MgGe4O9 (C2)

This crystal was modelled from CaGe4O9 (C2) by replacing Ca by Mg.

Method
We optimised the atoms and lattice with plane-wave r2SCAN, keeping the symmetry. For comparison we relaxed it with the hybrid HSE06 and PBEsol.

Computing times, on virtual CPUs of a shared AMD EPYC server
Method | k-points | One run
r2SCAN | 5×5×7 | 2.1 min on 1 CPU
PBEsol | 5×5×7 | 60 s on 1 CPU
r2SCAN+rVV10 | 5×5×7 | 71 s on 1 CPU
HSE06 | 3×3×4 | 91 s on 1 CPU
HISS | 3×3×4 | 1.9 min on 1 CPU
One run is the wall time to compute the 14-atom cell from scratch, at fixed geometry with those k-points, plus any analysis of its bands, orbitals and charges, which differs between methods. Semilocal runs correct the energies, forces and stresses of HSE06 and HISS for a coarse k-mesh, and a single run's time leaves them out.

A machine-learned potential finds that this structure, once disturbed, distorts and gains at least 15 meV per atom. The HSE06 k-mesh is coarse, which can put its gap about 0.05 eV off.

Structure
data_MgGe4O9
_symmetry_space_group_name_H-M 'C2'
_symmetry_Int_Tables_number 5
_cell_length_a 7.063
_cell_length_b 10.54
_cell_length_c 4.821
_cell_angle_alpha 90
_cell_angle_beta 116.26
_cell_angle_gamma 90
loop_
_atom_site_label
_atom_site_fract_x
_atom_site_fract_y
_atom_site_fract_z
O1 0 0.2198 0
O2 0.3868 0.3243 0.1294
O3 0.3417 0.0638 0.0968
O4 0.2032 0.4201 0.5075
O5 0.3083 0.166 0.5744
Mg1 0 0.9832 0
Ge1 0 0.6825 0
Ge2 0 0.5279 0.5
Ge3 0.222 0.2903 0.3027

Stability
At 0 K, r2SCAN finds it unstable, with imaginary vibration at the zone centre (down to 81i cm⁻¹).

Properties
Band gap (eV): r2SCAN gives 3.48, HSE06 gives 4.70, PBEsol gives 2.65
Formation energy (eV/atom): r2SCAN gives −1.889, HSE06 gives −1.777, PBEsol gives −1.800
Volume per atom (Å³): r2SCAN gives 11.50, HSE06 gives 11.52, PBEsol gives 11.54
Harmonic-mean electron mass (m_e): r2SCAN gives 0.330, HSE06 gives 0.333, PBEsol gives 0.307

In r2SCAN the gap is indirect; the valence edge is mainly O p; the conduction edge is mainly Ge s and O s. The force field rigid-ion Morse disagrees on the volume per atom, giving 12.70 Å³. The hybrid HISS in a DFT program disagrees on the band gap, giving 6.04 eV.